TmIrNiAs2 (P4/nmm)

The starting structure is that of SmIr2Si2 (P4/nmm), with Sm replaced by Tm, the Ir on one of its sites replaced by Ni, and Si replaced by As.

VASP relaxed the atoms and the lattice in PBE, with PBE PAW potentials (Ni_pv, As, Tm_3, Ir), a 520 eV cutoff, Gaussian smearing of 0.1 eV and 7×7×3 k-points along the computed cell's own vectors. The spins are collinear and spin–orbit coupling is left out, so no moment has an orbital part. An atom's moment is the part within a sphere round it, so the atoms' moments needn't add up to the cell's.

Computing times, on virtual CPUs of a shared server
Method | k-points | Work | Runs | Total CPU time
PBE (VASP) | 7×7×3 | 1 cell of 10 atoms, relaxed | 6 | 76 min
A total includes any relaxation, mostly from another method's geometry, and further runs for band edges, spin states, other properties or references, whose cells and meshes can differ.

The 4f electrons of Tm are frozen in the core, as in Tm³⁺, so no computed moment includes theirs. By Hund's rules the free ion has 7 μB, from spin and orbit together, and a crystal's field can lower that. The PBE formation energy is against the pure elements, each relaxed by the same method, and has no fitted corrections. In a test on known compounds, such values lay typically 0.05 eV per atom from measured enthalpies, and over 0.18 in one case of ten. It doesn't show whether the crystal is stable against other compounds.

The crystal is tetragonal (P4/nmm). Its 10-atom cell in extended XYZ format, in Å:
10
Lattice="4.0638 0 0 0 4.0638 0 0 0 10.4135" pbc="T T T"
Ni 0 0 0
Ni 2.032 2.032 0
As 0 0 5.207
As 2.032 2.032 5.207
As 0 2.032 9.1
As 2.032 0 1.313
Tm 0 2.032 2.331
Tm 2.032 0 8.082
Ir 0 2.032 6.653
Ir 2.032 0 3.761

Spin moments in μB, without the 4f electrons of Tm, in the same order of atoms:
PBE: 0.00 0.00 0.00 0.00 0.00 0.00 0.00 0.00 0.00 0.00

Net spin moment of the 10-atom cell, without the 4f electrons of Tm: PBE gives 0.00 μB
Formation energy: PBE gives −0.673 eV/atom
Volume: PBE gives 17.20 Å³ per atom

In PBE the state given has no atom with a moment of 0.1 μB or more, and no gap or one of under 0.1 eV. Its spins started with sizes of 1.5 μB on Ni. The crystal was first relaxed from a start with parallel spins, and two other patterns of signs were then tried at that geometry. Both ended with much the same moments as the first. An order that wasn't tried may lie lower. The relaxation kept the symmetry of the atoms and their starting spins. Any distortions of under 0.02 Å were then averaged out.